Relaxed structures: La2Pd2Te

Films of La2Pd2Te with (100) faces were cut to different thicknesses. Each has the bulk's composition, and bare surfaces. Indices refer to the conventional cell of the ordered crystal (P4/mbm). The in-plane lattice was held at the bulk's, and all atoms relaxed.

The (100) surface of La2Pd2Te (P4/mbm), 3.9 Å film, relaxed in PBEsol (VASP):
5
Lattice="7.8134 0 0 0 3.9252 0 0 0 15.7883" pbc="T T F"
Pd 3.137 1.963 6.603
La 5.453 0 7.191
Te 0 1.963 7.894
La 2.361 0 8.597
Pd 4.677 1.963 9.185

The (100) surface of La2Pd2Te (P4/mbm), 7.8 Å film, relaxed in PBEsol (VASP):
10
Lattice="7.8134 0 0 0 3.9252 0 0 0 19.691" pbc="T T F"
La 5.386 0 6.806
Pd 3.098 1.963 6.881
Te 7.717 1.963 7.953
Pd 4.86 1.963 8.948
La 2.38 0 9.022
La 6.287 0 10.669
Pd 0.953 1.963 10.743
Te 3.81 1.963 11.738
Pd 7.005 1.963 12.81
La 1.479 0 12.885

The (100) surface of La2Pd2Te (P4/mbm), 11.7 Å film, relaxed in PBEsol (VASP):
15
Lattice="7.8134 0 0 0 3.9252 0 0 0 23.5936" pbc="T T F"
La 5.266 0 6.795
Pd 2.853 1.963 6.986
Te 7.719 1.963 7.777
Pd 4.773 1.963 8.907
La 2.333 0 9.134
La 6.376 0 10.455
Pd 0.97 1.963 10.847
Te 3.907 1.963 11.797
Pd 6.843 1.963 12.747
La 1.438 0 13.138
La 5.481 0 14.459
Pd 3.041 1.963 14.686
Te 0.094 1.963 15.817
Pd 4.96 1.963 16.608
La 2.548 0 16.799
